Relaxed structures from a DFT study of Mo on Cd's site in CdS (F-43m)

They can include metastable forms and reference structures, such as a clean host or a free molecule. Learned potentials proposed many of the starting structures, and made any amorphous part.

A periodic cell (Cd26MoS27, charge +4), relaxed in r2SCAN:
54
Lattice="-8.8163 0 8.8163 0 8.8163 8.8163 -8.8163 8.8163 0" pbc="T T T"
Cd -3.09 3.089 0.143
Cd -5.793 5.794 0.11
Cd -5.876 2.937 2.94
Cd -2.942 5.875 2.943
Cd -3.033 0.117 3.036
Cd -8.7 5.781 3.036
Cd -0.138 3.077 3.077
Cd -5.757 8.691 3.059
S -4.406 4.394 4.41
S -7.361 7.357 4.421
S -10.26 10.256 4.423
Cd -8.68 3.07 5.746
Cd -3.079 8.684 5.74
Cd -5.776 0.116 5.779
Cd -0.113 5.791 5.79
Cd -11.734 5.912 5.896
Cd -5.873 5.874 5.876
Cd -8.809 8.815 5.933
Cd -5.909 11.743 5.904
Cd -11.754 11.754 5.879
S -10.287 7.342 7.347
S -7.345 10.284 7.347
S -7.367 4.411 7.371
S -4.417 7.359 7.366
S -13.21 10.257 7.372
S -10.265 13.206 7.368
Cd -5.743 3.071 8.683
Cd -3.024 5.793 8.706
Cd -8.815 5.939 8.815
Cd -11.7 8.816 8.823
Cd -5.932 8.817 8.809
Cd -8.815 11.707 8.818
Mo -8.805 17.607 8.806
S -16.369 10.076 10.081
S -10.103 16.344 10.106
S -10.263 4.414 10.262
S -7.344 7.343 10.287
S -13.212 7.358 10.271
S -10.286 10.284 10.288
S -4.418 10.256 10.262
S -13.214 13.232 10.312
S -7.362 13.205 10.271
Cd -5.896 5.912 11.733
Cd -8.821 8.817 11.7
Cd -11.727 11.742 11.725
S -10.269 7.362 13.215
S -13.229 10.33 13.22
S -7.369 10.256 13.215
S -16.134 13.235 13.233
S -10.314 13.226 13.22
S -13.221 16.144 13.224
S -13.237 13.237 16.131
S -16.332 16.332 16.338
S -10.075 10.072 16.379

A periodic cell (Cd26MoS27, charge +2, atomic moments summing to 1.7 μB), relaxed in r2SCAN:
54
Lattice="-8.8163 0 8.8163 0 8.8163 8.8163 -8.8163 8.8163 0" pbc="T T T"
Cd -5.839 5.848 0.05
Cd -2.977 2.983 0.061
Cd -5.875 2.944 2.942
Cd -2.942 5.883 2.943
Cd -2.971 0.056 2.973
Cd -0.057 2.982 2.974
Cd -8.764 5.841 2.981
Cd -5.843 8.771 2.974
S -4.406 4.405 4.41
S -7.355 7.355 4.415
S -10.272 10.272 4.415
Cd -5.839 0.056 5.84
Cd -8.761 2.976 5.846
Cd -0.05 5.848 5.839
Cd -2.978 8.769 5.84
Cd -2.939 2.946 5.877
Cd -11.743 5.896 5.888
Cd -5.873 5.881 5.875
Cd -8.815 8.824 5.907
Cd -5.89 11.752 5.889
S -10.287 7.345 7.346
S -7.345 10.287 7.347
S -7.358 4.414 7.358
S -4.413 7.356 7.358
S -13.217 10.272 7.358
S -10.274 13.218 7.357
Cd -5.844 2.979 8.758
Cd -2.975 5.848 8.767
Cd -8.817 5.916 8.815
Cd -11.726 8.824 8.817
Cd -5.907 8.824 8.815
Cd -8.816 11.736 8.816
Mo -8.814 17.61 8.819
S -16.295 10.157 10.152
S -10.171 16.275 10.173
S -10.274 4.416 10.277
S -7.345 7.346 10.287
S -13.218 7.356 10.278
S -10.285 10.287 10.286
S -4.413 10.272 10.276
S -13.227 13.218 10.292
S -7.353 13.216 10.277
Cd -5.889 5.896 11.74
Cd -8.818 8.825 11.725
Cd -11.745 11.751 11.741
S -10.275 7.358 13.22
S -13.224 10.3 13.225
S -7.358 10.272 13.22
S -16.153 13.221 13.221
S -10.295 13.215 13.23
S -13.221 16.155 13.223
S -13.22 13.219 16.154
S -10.152 10.152 16.303
S -16.274 16.277 16.277

A periodic cell (Cd26MoS27), relaxed in r2SCAN:
54
Lattice="-8.8163 0 8.8163 0 8.8163 8.8163 -8.8163 8.8163 0" pbc="T T T"
Cd -5.877 2.943 2.939
S -4.407 4.406 4.409
S -7.346 7.345 4.411
S -10.285 10.282 4.406
Cd -2.938 2.947 5.878
Cd -11.754 5.887 5.878
Cd -5.877 5.881 5.88
Cd -8.818 8.825 5.878
Cd -2.936 8.819 5.882
Cd -5.887 11.769 5.885
S -7.348 4.403 7.349
S -10.285 7.344 7.348
S -13.226 10.281 7.346
S -7.347 10.284 7.35
S -10.284 13.228 7.349
S -4.406 7.346 7.351
Cd -8.817 5.883 8.816
Cd -11.754 8.826 8.812
Cd -5.879 8.825 8.818
Cd -14.719 11.735 8.826
Cd -8.817 11.767 8.815
Cd -11.736 14.718 8.832
Mo -8.815 17.627 8.818
S -16.261 10.17 10.19
S -10.168 16.256 10.181
S -10.284 4.404 10.286
S -13.222 7.347 10.285
S -7.347 7.345 10.287
S -10.282 10.284 10.284
S -4.403 10.28 10.287
S -13.229 13.219 10.275
S -7.345 13.223 10.286
Cd -5.878 5.885 11.75
Cd -17.622 11.741 11.733
Cd -11.751 11.766 11.743
Cd -8.823 14.707 11.745
Cd -11.731 17.624 11.732
Cd -11.754 5.883 11.754
Cd -14.698 8.819 11.751
Cd -8.815 8.825 11.754
S -10.284 7.347 13.226
S -13.225 10.303 13.226
S -7.346 10.281 13.229
S -16.17 13.223 13.221
S -10.283 13.216 13.23
S -13.221 16.174 13.221
Cd -8.825 11.738 14.717
Cd -17.621 14.718 14.712
Cd -14.71 17.623 14.71
S -13.221 13.222 16.17
S -10.19 10.174 16.262
S -16.271 16.262 16.274
Cd -11.736 11.742 17.624
Cd -14.711 14.718 17.622

A periodic cell (Cd26MoS27, atomic moments summing to 1.5 μB), relaxed in r2SCAN:
54
Lattice="-8.8163 0 8.8163 0 8.8163 8.8163 -8.8163 8.8163 0" pbc="T T T"
Cd -5.9 5.9 0.002
Cd -5.877 2.941 2.939
Cd -8.811 5.892 2.94
Cd -11.721 8.809 2.921
Cd -8.813 11.754 2.95
Cd -5.853 8.804 2.974
S -4.407 4.403 4.409
S -7.347 7.336 4.422
S -10.276 10.278 4.413
Cd -2.965 8.809 5.844
Cd -2.939 2.944 5.879
Cd -11.758 5.891 5.88
Cd -5.882 5.866 5.892
Cd -8.811 8.819 5.889
Cd -5.88 11.765 5.89
S -4.405 7.34 7.349
S -13.23 10.275 7.344
S -10.275 13.227 7.344
S -7.356 4.377 7.357
S -10.285 7.342 7.351
S -7.344 10.284 7.354
Mo -8.818 0.071 8.813
Cd -8.817 5.88 8.814
Cd -11.757 8.821 8.816
Cd -5.876 8.821 8.816
Cd -14.701 11.735 8.836
Cd -8.816 11.76 8.817
Cd -11.726 14.722 8.82
S -16.222 10.154 10.239
S -10.147 16.279 10.158
S -10.275 4.379 10.278
S -13.222 7.341 10.287
S -7.347 7.341 10.282
S -10.286 10.284 10.28
S -4.399 10.274 10.29
S -13.22 13.233 10.271
S -7.353 13.224 10.291
Cd -11.749 5.869 11.743
Cd -5.873 5.89 11.748
Cd -8.82 8.821 11.743
Cd -11.755 11.765 11.74
S -10.283 7.339 13.216
S -13.225 10.319 13.224
S -7.354 10.275 13.225
S -16.159 13.232 13.228
S -10.294 13.229 13.222
S -13.222 16.18 13.222
Cd -8.82 5.9 14.698
Cd -5.905 8.806 14.709
Cd -8.822 11.755 14.679
S -10.233 10.169 16.21
S -13.228 13.235 16.171
S -16.288 16.278 16.301
Cd -11.756 11.744 17.614

A periodic cell (Cd26MoS27, charge -2), relaxed in r2SCAN:
54
Lattice="-8.8163 0 8.8163 0 8.8163 8.8163 -8.8163 8.8163 0" pbc="T T T"
Cd -5.873 2.932 2.943
S -4.407 4.407 4.409
S -7.343 7.34 4.412
S -10.288 10.277 4.405
Cd -2.942 2.938 5.875
Cd -11.762 5.894 5.869
Cd -5.886 5.872 5.89
Cd -8.818 8.819 5.872
Cd -5.884 11.767 5.886
S -4.406 7.341 7.349
S -13.23 10.274 7.34
S -10.288 13.22 7.345
S -7.353 4.376 7.351
S -10.281 7.34 7.352
S -7.348 10.279 7.352
Mo -8.816 0.054 8.816
Cd -8.817 5.864 8.815
Cd -11.761 8.822 8.813
Cd -5.87 8.822 8.819
Cd -14.698 11.731 8.838
Cd -8.816 11.765 8.815
Cd -11.723 14.729 8.834
S -10.13 16.284 10.139
S -16.249 10.179 10.201
S -10.277 4.378 10.285
S -13.221 7.342 10.288
S -7.351 7.34 10.281
S -10.281 10.28 10.282
S -4.396 10.272 10.294
S -13.221 13.234 10.274
S -7.34 13.216 10.289
Cd -11.745 5.873 11.747
Cd -11.751 11.766 11.745
Cd -8.824 14.722 11.729
Cd -11.703 17.581 11.713
Cd -5.872 5.89 11.758
Cd -14.69 8.832 11.759
Cd -8.815 8.821 11.761
Cd -17.602 11.734 11.758
S -10.287 7.343 13.226
S -13.225 10.321 13.224
S -7.342 10.275 13.233
S -16.167 13.238 13.233
S -10.286 13.236 13.216
S -13.225 16.188 13.222
Cd -11.762 8.835 14.688
Cd -8.847 11.737 14.69
Cd -17.619 14.729 14.725
Cd -14.74 17.581 14.738
S -10.205 10.185 16.248
S -13.228 13.237 16.168
S -16.311 16.285 16.315
Cd -11.757 11.74 17.611
Cd -14.721 14.726 17.62

A periodic cell (Cd26MoS27, charge -1, atomic moments summing to 0.6 μB), relaxed in r2SCAN:
54
Lattice="-8.8163 0 8.8163 0 8.8163 8.8163 -8.8163 8.8163 0" pbc="T T T"
Cd -5.875 2.94 2.94
Cd -8.819 5.906 2.922
S -4.405 4.405 4.411
S -7.339 7.346 4.415
S -10.28 10.284 4.412
Cd -2.933 2.95 5.883
Cd -11.753 5.887 5.878
Cd -5.875 5.879 5.888
Cd -8.813 8.821 5.88
Cd -5.883 11.776 5.893
S -13.222 10.283 7.348
S -7.343 4.392 7.35
S -10.279 7.341 7.354
S -4.4 7.347 7.352
S -7.346 10.285 7.356
S -10.281 13.234 7.352
Mo -8.808 0.027 8.827
Cd -14.715 5.915 8.807
Cd -8.815 5.868 8.818
Cd -11.754 8.823 8.817
Cd -5.873 8.822 8.819
Cd -14.702 11.74 8.839
Cd -8.814 11.773 8.818
Cd -11.72 14.736 8.84
S -16.248 10.182 10.202
S -10.147 16.278 10.172
S -10.281 4.394 10.293
S -13.219 7.348 10.292
S -7.347 7.341 10.284
S -10.279 10.286 10.284
S -4.399 10.277 10.292
S -13.218 13.236 10.276
S -7.34 13.227 10.289
Cd -11.746 11.774 11.746
Cd -11.716 17.615 11.731
Cd -11.747 5.882 11.757
Cd -5.871 5.892 11.757
Cd -14.688 8.833 11.762
Cd -8.815 8.822 11.757
Cd -17.605 11.744 11.752
S -10.283 7.35 13.233
S -13.221 10.324 13.23
S -7.344 10.279 13.231
S -16.165 13.24 13.235
S -10.277 13.232 13.225
S -13.217 16.183 13.227
Cd -11.752 8.839 14.7
Cd -8.835 11.739 14.707
Cd -17.614 14.737 14.727
Cd -14.716 17.616 14.721
S -13.221 13.235 16.178
S -10.187 10.182 16.263
S -16.281 16.285 16.295
Cd -11.741 11.741 17.62

A periodic cell (Cd26MoS27, charge +1, atomic moments summing to 0.8 μB), relaxed in r2SCAN:
54
Lattice="-8.8163 0 8.8163 0 8.8163 8.8163 -8.8163 8.8163 0" pbc="T T T"
Cd -2.932 2.944 0.016
Cd -5.869 5.87 0.018
Cd -2.936 0.023 2.943
Cd -5.877 2.946 2.94
Cd -0.024 2.957 2.946
Cd -8.797 5.871 2.95
Cd -5.868 8.795 2.951
S -4.407 4.408 4.409
S -7.354 7.346 4.413
S -10.274 10.284 4.411
Cd -5.879 0.021 5.872
Cd -2.939 2.948 5.877
Cd -8.793 2.954 5.871
Cd -11.753 5.896 5.882
Cd -5.877 5.879 5.881
Cd -0.02 5.874 5.866
Cd -8.816 8.827 5.893
Cd -2.947 8.795 5.867
Cd -5.882 11.756 5.888
S -10.288 7.349 7.346
S -13.227 10.283 7.35
S -7.343 10.284 7.35
S -7.357 4.407 7.356
S -4.408 7.348 7.354
S -10.274 13.223 7.35
Cd -5.886 2.942 8.803
Cd -8.816 5.907 8.815
Cd -2.945 5.871 8.801
Cd -11.748 8.827 8.812
Cd -5.885 8.827 8.818
Cd -8.816 11.748 8.815
Mo -8.813 17.61 8.819
S -16.268 10.159 10.179
S -10.194 16.265 10.174
S -10.274 4.409 10.279
S -13.221 7.349 10.281
S -7.343 7.349 10.287
S -10.287 10.284 10.284
S -4.404 10.283 10.284
S -13.231 13.219 10.283
S -7.356 13.221 10.284
Cd -5.879 5.896 11.748
Cd -8.817 8.827 11.738
Cd -11.752 11.756 11.742
Cd -11.755 5.881 11.753
S -10.276 7.348 13.222
S -13.223 10.294 13.226
S -7.356 10.282 13.224
S -16.156 13.223 13.223
S -10.292 13.22 13.227
S -13.223 16.174 13.224
S -13.216 13.219 16.164
S -10.179 10.158 16.276
S -16.252 16.263 16.277

A periodic cell (Cd26MoS27, charge +1, atomic moments summing to 2.5 μB), relaxed in r2SCAN:
54
Lattice="-8.8163 0 8.8163 0 8.8163 8.8163 -8.8163 8.8163 0" pbc="T T T"
Cd -5.874 5.892 0.028
Cd -2.943 0.036 2.947
Cd -5.876 2.945 2.934
Cd -8.785 5.89 2.948
Cd -2.929 5.851 2.927
Cd -5.817 8.77 3.004
Cd -8.821 11.761 2.962
S -4.406 4.395 4.41
S -7.341 7.334 4.434
S -10.274 10.276 4.419
Cd -2.998 8.778 5.813
Cd -5.874 0.035 5.869
Cd -2.939 2.946 5.885
Cd -11.752 5.893 5.882
Cd -5.882 5.85 5.894
Cd -0.028 5.896 5.873
Cd -8.81 8.817 5.897
Cd -5.888 11.764 5.89
S -10.284 7.339 7.35
S -4.419 7.34 7.347
S -7.363 4.37 7.364
S -13.222 10.273 7.36
S -7.345 10.286 7.35
S -10.276 13.228 7.355
Mo -8.819 0.087 8.815
Cd -8.817 5.889 8.814
Cd -2.938 5.895 8.792
Cd -11.74 8.817 8.82
Cd -5.893 8.818 8.812
Cd -14.681 11.754 8.817
Cd -8.815 11.75 8.816
Cd -2.958 11.761 8.814
S -10.161 16.283 10.18
S -10.268 4.371 10.27
S -13.206 7.337 10.289
S -7.348 7.339 10.283
S -16.175 10.136 10.282
S -10.285 10.287 10.283
S -4.408 10.274 10.274
S -13.219 13.235 10.28
S -7.351 13.225 10.281
Cd -5.883 5.893 11.749
Cd -8.822 8.819 11.733
Cd -11.746 11.764 11.741
S -10.287 7.338 13.205
S -13.225 10.324 13.224
S -7.356 10.275 13.216
S -16.164 13.237 13.233
S -10.289 13.236 13.215
S -13.224 16.174 13.225
Cd -8.814 11.765 14.665
S -10.278 10.158 16.163
S -13.231 13.237 16.164
S -16.275 16.285 16.283

A periodic cell (Cd26MoS27, charge +3, atomic moments summing to 0.8 μB), relaxed in r2SCAN:
54
Lattice="-8.8163 0 8.8163 0 8.8163 8.8163 -8.8163 8.8163 0" pbc="T T T"
Cd -3.011 3.016 0.096
Cd -5.825 5.822 0.078
Cd -5.879 2.941 2.944
Cd -2.943 5.879 2.941
Cd -2.991 0.081 2.999
Cd -0.1 3.04 3.037
Cd -8.738 5.816 3.005
Cd -5.811 8.734 3.01
S -4.405 4.399 4.41
S -7.361 7.354 4.419
S -10.259 10.265 4.42
Cd -5.82 0.081 5.817
Cd -8.714 3.042 5.776
Cd -0.078 5.819 5.813
Cd -3.018 8.729 5.796
Cd -2.935 2.942 5.876
Cd -11.747 5.906 5.897
Cd -5.872 5.877 5.877
Cd -8.809 8.818 5.923
Cd -5.891 11.746 5.901
S -10.288 7.344 7.346
S -7.341 10.285 7.348
S -7.367 4.414 7.362
S -4.412 7.357 7.362
S -13.216 10.265 7.361
S -10.263 13.211 7.358
Cd -5.81 3.011 8.725
Cd -2.989 5.822 8.739
Cd -8.816 5.931 8.815
Cd -11.718 8.82 8.819
Cd -5.915 8.821 8.814
Cd -8.815 11.719 8.817
Mo -8.815 17.617 8.819
S -16.307 10.107 10.098
S -10.169 16.316 10.117
S -10.263 4.416 10.272
S -7.343 7.344 10.288
S -13.218 7.357 10.274
S -10.289 10.285 10.286
S -4.413 10.264 10.275
S -13.226 13.223 10.293
S -7.364 13.21 10.278
Cd -5.885 5.906 11.734
Cd -8.822 8.82 11.709
Cd -11.745 11.745 11.728
S -10.269 7.356 13.217
S -13.226 10.31 13.223
S -7.369 10.264 13.217
S -16.133 13.23 13.23
S -10.317 13.227 13.219
S -13.222 16.156 13.224
S -13.221 13.222 16.154
S -16.279 16.317 16.335
S -10.133 10.1 16.358

A periodic cell (Cd63MoS64, charge +2, atomic moments summing to 1.7 μB), relaxed in r2SCAN:
128
Lattice="-11.755 0 11.755 0 11.755 11.755 -11.755 11.755 0" pbc="T T T"
Cd -5.878 5.878 0
Cd -2.976 2.976 0.061
Cd -8.78 8.781 0.055
Cd -5.891 2.949 2.949
Cd -8.807 5.866 2.949
Cd -2.95 5.892 2.95
Cd -5.866 8.808 2.949
Cd -2.975 0.055 2.975
Cd -0.059 2.976 2.974
Cd -11.7 8.777 2.978
Cd -8.783 11.699 2.973
S -4.406 4.404 4.407
S -7.349 7.347 4.407
S -10.296 10.294 4.418
S -13.213 13.211 4.418
Cd -5.877 -0.001 5.877
Cd -8.807 2.948 5.866
Cd -2.949 2.949 5.89
Cd -11.756 5.876 5.88
Cd -5.878 5.878 5.878
Cd 0 5.878 5.877
Cd -14.692 8.819 5.893
Cd -8.807 8.807 5.89
Cd -2.949 8.808 5.866
Cd -11.755 11.756 5.922
Cd -5.879 11.757 5.878
Cd -8.82 14.692 5.892
S -7.349 4.403 7.35
S -10.292 7.343 7.347
S -4.407 7.347 7.35
S -7.346 10.29 7.347
S -16.164 13.216 7.346
S -13.219 16.162 7.346
S -13.228 10.28 7.354
S -10.282 13.227 7.355
Cd -8.779 0.055 8.779
Cd -5.865 2.949 8.807
Cd -11.698 2.972 8.783
Cd -14.692 5.891 8.819
Cd -8.807 5.89 8.807
Cd -2.949 5.867 8.807
Cd -17.618 8.819 8.819
Cd -11.75 8.822 8.821
Cd -5.891 8.807 8.807
Cd -0.055 8.78 8.779
Cd -2.976 11.698 8.781
Cd -14.689 11.761 8.821
Cd -8.822 11.751 8.822
Cd -11.761 14.69 8.822
Cd -5.893 14.693 8.819
Cd -8.82 17.619 8.819
S -10.298 4.416 10.298
S -7.346 7.343 10.292
S -13.23 7.353 10.281
S -16.156 10.28 10.282
S -10.287 10.284 10.287
S -4.418 10.294 10.297
S -19.093 13.21 10.297
S -13.224 13.221 10.287
S -7.355 13.227 10.282
S -16.164 16.162 10.292
S -10.282 16.154 10.282
S -13.214 19.091 10.296
Cd -8.782 2.974 11.696
Cd -8.822 8.822 11.75
Cd -2.975 8.78 11.701
Cd -14.689 14.69 11.749
Cd -11.756 5.925 11.755
Cd -5.879 5.877 11.756
Cd -14.69 8.822 11.761
Cd -17.588 11.756 11.756
Cd -11.756 11.756 11.755
Cd -5.923 11.756 11.755
Cd -8.822 14.69 11.761
Cd -11.755 17.59 11.755
Mo -11.754 23.494 11.757
S -22.176 13.089 13.09
S -13.1 22.162 13.101
S -13.214 4.417 13.214
S -16.165 7.344 13.219
S -10.282 7.353 13.229
S -19.093 10.294 13.215
S -13.224 10.284 13.224
S -7.354 10.28 13.229
S -16.156 13.227 13.229
S -10.287 13.221 13.224
S -4.418 13.21 13.215
S -19.12 16.142 13.228
S -13.228 16.154 13.228
S -7.346 16.162 13.219
S -16.147 19.115 13.23
S -10.296 19.09 13.215
Cd -8.819 5.891 14.69
Cd -11.761 8.822 14.689
Cd -5.893 8.819 14.691
Cd -14.689 11.75 14.689
Cd -8.822 11.761 14.689
Cd -17.62 14.692 14.691
Cd -11.75 14.69 14.689
Cd -14.692 17.618 14.691
S -19.121 13.228 16.146
S -22.037 16.144 16.146
S -13.23 19.113 16.149
S -16.147 22.033 16.147
S -13.219 7.344 16.165
S -16.165 10.29 16.165
S -10.282 10.28 16.156
S -13.229 13.227 16.156
S -7.346 13.216 16.166
S -16.165 16.161 16.165
S -10.292 16.162 16.165
S -19.101 19.098 16.164
Cd -8.819 8.819 17.617
Cd -11.756 11.756 17.587
Cd -14.692 14.692 17.619
Cd -17.633 17.633 17.632
S -13.214 10.295 19.093
S -16.147 13.228 19.12
S -10.297 13.21 19.094
S -13.229 16.141 19.122
S -19.101 16.162 19.101
S -22.036 19.116 19.118
S -16.164 19.097 19.101
S -19.117 22.033 19.117
S -16.146 16.143 22.037
S -19.118 19.116 22.036
S -13.09 13.086 22.18
S -22.165 22.163 22.166

A periodic cell (Cd63MoS64, charge +1, atomic moments summing to 2.4 μB), relaxed in r2SCAN:
128
Lattice="-11.755 0 11.755 0 11.755 11.755 -11.755 11.755 0" pbc="T T T"
Cd -8.826 8.842 0.031
Cd -2.936 0.032 2.94
Cd -8.815 5.875 2.939
Cd -2.929 5.853 2.931
Cd -11.722 8.84 2.935
Cd -5.857 8.787 2.946
Cd -8.74 11.697 3.019
Cd -11.752 14.681 2.956
S -4.403 4.395 4.406
S -7.344 7.333 4.411
S -10.277 10.273 4.438
S -13.21 13.21 4.419
Cd -5.876 5.864 5.88
Cd -14.688 8.821 5.881
Cd -8.806 8.786 5.902
Cd -2.944 8.788 5.859
Cd -11.747 11.749 5.907
Cd -5.878 11.741 5.877
Cd -17.632 11.753 5.878
Cd -14.694 14.696 5.887
Cd -8.816 14.699 5.894
Cd -11.749 17.638 5.887
S -4.407 7.335 7.348
S -16.163 13.216 7.349
S -7.349 4.394 7.352
S -10.29 7.323 7.362
S -13.224 10.278 7.356
S -7.345 10.275 7.352
S -10.281 13.225 7.356
S -13.219 16.163 7.35
Cd -3.016 11.704 8.737
Cd -8.819 0.032 8.817
Cd -14.696 5.889 8.815
Cd -8.823 5.853 8.828
Cd -17.631 8.822 8.822
Cd -11.751 8.813 8.822
Cd -5.892 8.79 8.815
Cd -0.03 8.843 8.826
Cd -8.817 11.748 8.819
Cd -14.69 11.757 8.822
Cd -17.626 14.695 8.819
Cd -11.757 14.693 8.822
Cd -5.894 14.7 8.815
Cd -14.693 17.631 8.819
Cd -8.825 17.642 8.825
S -10.302 4.361 10.304
S -13.222 7.338 10.288
S -7.356 7.325 10.294
S -16.156 10.278 10.287
S -10.285 10.28 10.287
S -4.426 10.279 10.283
S -19.097 13.21 10.301
S -13.223 13.221 10.288
S -7.352 13.225 10.283
S -16.162 16.162 10.292
S -10.284 16.161 10.286
S -13.214 19.108 10.296
Cd -2.925 8.845 11.729
Cd -5.903 11.751 11.749
Cd -2.955 14.684 11.749
Mo -11.76 0.115 11.752
Cd -11.755 5.881 11.755
Cd -14.689 8.813 11.759
Cd -8.821 8.813 11.752
Cd -17.606 11.749 11.763
Cd -11.755 11.753 11.756
Cd -20.561 14.677 11.762
Cd -14.689 14.692 11.754
Cd -8.82 14.693 11.758
Cd -17.625 17.637 11.763
Cd -11.754 17.617 11.757
S -13.087 22.184 13.102
S -13.207 4.362 13.208
S -16.15 7.324 13.22
S -10.287 7.338 13.223
S -19.078 10.275 13.232
S -13.224 10.28 13.225
S -7.353 10.278 13.224
S -22.046 13.068 13.227
S -16.157 13.225 13.229
S -10.286 13.221 13.224
S -4.411 13.211 13.212
S -19.113 16.149 13.228
S -13.225 16.161 13.226
S -7.346 16.162 13.221
S -16.135 19.133 13.214
S -10.292 19.106 13.219
Cd -8.816 5.887 14.695
Cd -11.758 8.813 14.688
Cd -5.88 8.822 14.689
Cd -14.693 11.748 14.692
Cd -8.819 11.757 14.69
Cd -17.618 14.698 14.695
Cd -11.752 14.693 14.689
Cd -5.882 14.695 14.694
Cd -14.686 17.641 14.686
S -13.214 19.131 16.138
S -16.141 22.047 16.142
S -13.217 7.325 16.152
S -16.161 10.275 16.163
S -10.285 10.278 16.156
S -19.086 13.242 16.181
S -13.228 13.226 16.156
S -7.345 13.216 16.163
S -22.037 16.151 16.156
S -16.159 16.181 16.157
S -10.289 16.162 16.163
S -19.101 19.109 16.164
Cd -8.822 8.822 17.63
Cd -11.762 11.751 17.604
Cd -14.695 14.7 17.615
Cd -8.814 14.696 17.625
Cd -17.633 17.639 17.633
Cd -11.759 17.639 17.624
S -13.229 10.277 19.079
S -16.182 13.244 19.083
S -10.298 13.211 19.094
S -19.108 16.181 19.108
S -13.23 16.155 19.107
S -22.051 19.133 19.13
S -16.166 19.109 19.101
S -19.124 22.047 19.124
Cd -11.758 14.686 20.549
S -13.226 13.087 22.033
S -16.156 16.154 22.037
S -19.129 19.133 22.052
S -22.17 22.185 22.174
Cd -17.641 17.639 23.505

A periodic cell (Cd63MoS64, charge +3, atomic moments summing to 0.8 μB), relaxed in r2SCAN:
128
Lattice="-11.755 0 11.755 0 11.755 11.755 -11.755 11.755 0" pbc="T T T"
Cd -5.88 5.88 0.002
Cd -3.014 3.018 0.098
Cd -8.755 8.748 0.086
Cd -3.004 0.086 3.011
Cd -5.899 2.955 2.956
Cd -0.107 3.045 3.046
Cd -8.802 5.856 2.955
Cd -2.956 5.903 2.956
Cd -11.665 8.736 3.02
Cd -5.859 8.801 2.955
Cd -8.745 11.663 3.017
S -4.402 4.401 4.406
S -7.35 7.346 4.407
S -10.304 10.296 4.428
S -13.203 13.207 4.428
Cd -5.878 0.003 5.877
Cd -8.803 2.953 5.855
Cd -2.952 2.954 5.9
Cd -11.757 5.886 5.871
Cd -5.878 5.875 5.878
Cd 0 5.886 5.884
Cd -14.696 8.826 5.903
Cd -8.801 8.801 5.9
Cd -2.956 8.801 5.855
Cd -5.88 11.756 5.876
Cd -8.816 14.691 5.906
Cd -11.751 11.755 5.951
S -10.297 7.344 7.346
S -4.405 7.346 7.35
S -7.346 10.293 7.347
S -16.164 13.214 7.347
S -13.213 16.163 7.346
S -7.353 4.401 7.351
S -13.231 10.28 7.36
S -10.277 13.229 7.362
Cd -8.751 0.086 8.744
Cd -11.649 3.047 8.706
Cd -0.092 8.737 8.736
Cd -3.02 11.659 8.731
Cd -5.857 2.955 8.8
Cd -14.698 5.907 8.824
Cd -8.801 5.903 8.8
Cd -2.953 5.857 8.801
Cd -17.614 8.822 8.821
Cd -11.748 8.827 8.825
Cd -5.899 8.8 8.8
Cd -8.822 11.748 8.826
Cd -14.687 11.764 8.826
Cd -11.763 14.687 8.826
Cd -5.9 14.695 8.822
Cd -8.816 17.611 8.825
S -10.308 4.427 10.299
S -7.347 7.345 10.294
S -13.233 7.361 10.28
S -16.155 10.28 10.281
S -10.287 10.286 10.287
S -4.423 10.298 10.3
S -19.09 13.206 10.3
S -13.223 13.222 10.288
S -7.357 13.229 10.281
S -10.279 16.149 10.281
S -16.165 16.162 10.294
S -13.205 19.082 10.298
Cd -8.747 3.015 11.66
Cd -3.001 8.749 11.67
Cd -8.823 8.828 11.748
Cd -14.688 14.686 11.747
Cd -5.877 5.88 11.753
Cd -11.756 5.954 11.755
Cd -14.689 8.828 11.763
Cd -17.57 11.756 11.757
Cd -11.756 11.757 11.755
Cd -5.942 11.757 11.753
Cd -8.824 14.686 11.763
Cd -11.755 17.565 11.755
Mo -11.756 23.5 11.757
S -22.185 13.045 13.039
S -13.095 22.204 13.052
S -13.204 4.428 13.212
S -16.165 7.345 13.217
S -10.279 7.36 13.23
S -19.089 10.298 13.212
S -13.224 10.286 13.223
S -7.356 10.28 13.229
S -16.155 13.229 13.23
S -10.287 13.222 13.223
S -4.421 13.206 13.212
S -19.119 16.148 13.232
S -13.232 16.149 13.229
S -7.346 16.161 13.217
S -16.15 19.117 13.232
S -10.305 19.081 13.214
Cd -8.814 5.907 14.686
Cd -11.764 8.827 14.685
Cd -5.897 8.823 14.689
Cd -14.69 11.748 14.684
Cd -8.824 11.764 14.684
Cd -17.614 14.694 14.687
Cd -11.749 14.687 14.684
Cd -14.696 17.61 14.684
S -19.119 13.239 16.148
S -13.234 13.229 16.148
S -13.248 19.117 16.147
S -16.149 22.031 16.149
S -13.214 7.345 16.165
S -16.166 10.293 16.164
S -10.28 10.28 16.15
S -7.347 13.214 16.164
S -22.016 16.157 16.157
S -16.17 16.166 16.162
S -10.297 16.162 16.165
S -19.098 19.102 16.164
Cd -8.816 8.826 17.607
Cd -11.761 11.756 17.559
Cd -14.698 14.69 17.602
Cd -17.634 17.637 17.632
S -13.208 10.297 19.083
S -16.151 13.24 19.115
S -10.308 13.206 19.083
S -19.098 16.167 19.102
S -13.252 16.156 19.108
S -22.019 19.119 19.119
S -16.169 19.102 19.101
S -19.116 22.031 19.116
S -16.148 16.148 22.032
S -19.117 19.117 22.033
S -13.08 13.041 22.23
S -22.172 22.205 22.216
